Relaxed structures: Y2InP

In Y2InP, a fraction x of the In atoms was replaced by Ga. Every composition used one cell of 12 atoms with 3 of these sites, and the atoms and the lattice relaxed.

Y2InP (C2/m), relaxed in PBEsol (our DFT code):
{"group": "C2/m", "cell": {"a": 6.677, "b": 3.855, "c": 8.165, "beta": 105.86}, "sites": [["In", "2a", 0, 0, 0], ["P", "2d", 0, 0.5, 0.5], ["Y", "4i", 0.2344, 0, 0.7025]]}

Y2InP (C2/m), relaxed in r2SCAN (our DFT code):
{"group": "C2/m", "cell": {"a": 6.783, "b": 3.921, "c": 8.238, "beta": 106.03}, "sites": [["In", "2a", 0, 0, 0], ["P", "2d", 0, 0.5, 0.5], ["Y", "4i", 0.2347, 0, 0.7032]]}

Y6In2GaP3 (C2/m), relaxed in N12 (VASP):
{"group": "C2/m", "cell": {"a": 6.604, "b": 11.426, "c": 8.026, "beta": 105.91}, "sites": [["Ga", "2a", 0, 0, 0], ["In", "4g", 0, 0.3344, 0], ["P", "2d", 0, 0.5, 0.5], ["P", "4h", 0, 0.1686, 0.5], ["Y", "4i", 0.2293, 0, 0.7041], ["Y", "8j", 0.2382, 0.336, 0.7056]]}

Y6In2GaP3 (C2/m), relaxed in HSE06 (our DFT code):
{"group": "C2/m", "cell": {"a": 6.743, "b": 11.693, "c": 8.141, "beta": 106.12}, "sites": [["Ga", "2a", 0, 0, 0], ["In", "4g", 0, 0.3338, 0], ["P", "2d", 0, 0.5, 0.5], ["P", "4h", 0, 0.1679, 0.5], ["Y", "4i", 0.2311, 0, 0.7059], ["Y", "8j", 0.238, 0.3355, 0.7066]]}

Y6InGa2P3 (C2/m), relaxed in r2SCAN (our DFT code):
{"group": "C2/m", "cell": {"a": 6.802, "b": 11.752, "c": 7.843, "beta": 106.69}, "sites": [["Ga", "4g", 0, 0.3326, 0], ["In", "2a", 0, 0, 0], ["P", "2d", 0, 0.5, 0.5], ["P", "4h", 0, 0.1648, 0.5], ["Y", "4i", 0.2451, 0, 0.716], ["Y", "8j", 0.2349, 0.3301, 0.7152]]}

Y2GaP (C2/m), relaxed in PBEsol (our DFT code):
{"group": "C2/m", "cell": {"a": 6.69, "b": 3.854, "c": 7.582, "beta": 107.0}, "sites": [["Ga", "2a", 0, 0, 0], ["P", "2d", 0, 0.5, 0.5], ["Y", "4i", 0.24, 0, 0.7207]]}

Y2GaP (C2/m), relaxed in N12 (VASP):
{"group": "C2/m", "cell": {"a": 6.605, "b": 3.803, "c": 7.616, "beta": 106.68}, "sites": [["Ga", "2a", 0, 0, 0], ["P", "2d", 0, 0.5, 0.5], ["Y", "4i", 0.2391, 0, 0.7179]]}

Y2GaP (C2/m), relaxed in r2SCAN (our DFT code):
{"group": "C2/m", "cell": {"a": 6.783, "b": 3.908, "c": 7.691, "beta": 107.01}, "sites": [["Ga", "2a", 0, 0, 0], ["P", "2d", 0, 0.5, 0.5], ["Y", "4i", 0.2402, 0, 0.7211]]}

Y2GaP (C2/m), relaxed in HSE06 (our DFT code):
{"group": "C2/m", "cell": {"a": 6.744, "b": 3.885, "c": 7.785, "beta": 106.66}, "sites": [["Ga", "2a", 0, 0, 0], ["P", "2d", 0, 0.5, 0.5], ["Y", "4i", 0.2391, 0, 0.7178]]}
